Relaxed structures from a DFT study of InGaZnO4 (R3m) with Ta on 25% of the In sites (3.1×10²¹ cm⁻³); crystal with Ga and Zn in separate layers, periodic array of neutral dopants, at the undoped r2SCAN lattice

They can include metastable forms, forms that only their symmetry keeps from distorting, and reference structures, such as a clean host or a free molecule. Many lattices were held, and may come from another functional.

A doped cell (Ga4In3TaZn4O16, net moment 1 μB), relaxed in r2SCAN on the undoped crystal's lattice:
{"group": "R3m", "cell": {"a": 6.621, "c": 25.765}, "sites": [["Ga", "3a", 0, 0, 0.5674], ["Ga", "9b", 0.0017, 0.5009, 0.5698], ["In", "9b", 0.0012, 0.5006, 0.7853], ["O", "3a", 0, 0, 0.0782], ["O", "3a", 0, 0, 0.4908], ["O", "3a", 0, 0, 0.6433], ["O", "3a", 0, 0, 0.9067], ["O", "9b", 0.0034, 0.5017, 0.8993], ["O", "9b", 0.0237, 0.5119, 0.4913], ["O", "9b", 0.1687, 0.3374, 0.98], ["O", "9b", 0.1751, 0.3501, 0.4111], ["Ta", "3a", 0, 0, 0.7829], ["Zn", "3a", 0, 0, 0.0004], ["Zn", "9b", 0.1683, 0.3366, 0.3338]]}
